Relaxed structures: MnCoCuAl

Superlattices of MnCoCuAl and VCoCuAl were built with (001) interfaces. Each has n planes of Mn and then n of V, and n was varied. Each stands free: its atoms and lattice relaxed, so the two kinds of layer share one in-plane lattice. The two pure crystals are given unstrained, in the same structure.

MnCoCuAl (P4mm), spin-polarized, not the ground state, relaxed in PBE (GPAW):
{"group": "P4mm", "cell": {"a": 2.956, "c": 5.773}, "sites": [["Al", "1b", 0.5, 0.5, 0.7615], ["Co", "1a", 0, 0, 0.0011], ["Cu", "1a", 0, 0, 0.5002], ["Mn", "1b", 0.5, 0.5, 0.2372]]}

MnCoCuAl (P4mm), spin-polarized, not the ground state, relaxed in PBEsol (VASP):
{"group": "P4mm", "cell": {"a": 2.909, "c": 5.693}, "sites": [["Al", "1b", 0.5, 0.5, 0.7606], ["Co", "1a", 0, 0, 0.0034], ["Cu", "1a", 0, 0, 0.4984], ["Mn", "1b", 0.5, 0.5, 0.2376]]}

VCoCuAl (P4mm), spin-polarized, relaxed in PBEsol (VASP) (doubtful):
{"group": "P4mm", "cell": {"a": 2.72, "c": 6.446}, "sites": [["Al", "1b", 0.5, 0.5, 0.7622], ["Co", "1a", 0, 0, 0.9973], ["Cu", "1a", 0, 0, 0.5076], ["V", "1b", 0.5, 0.5, 0.2329]]}
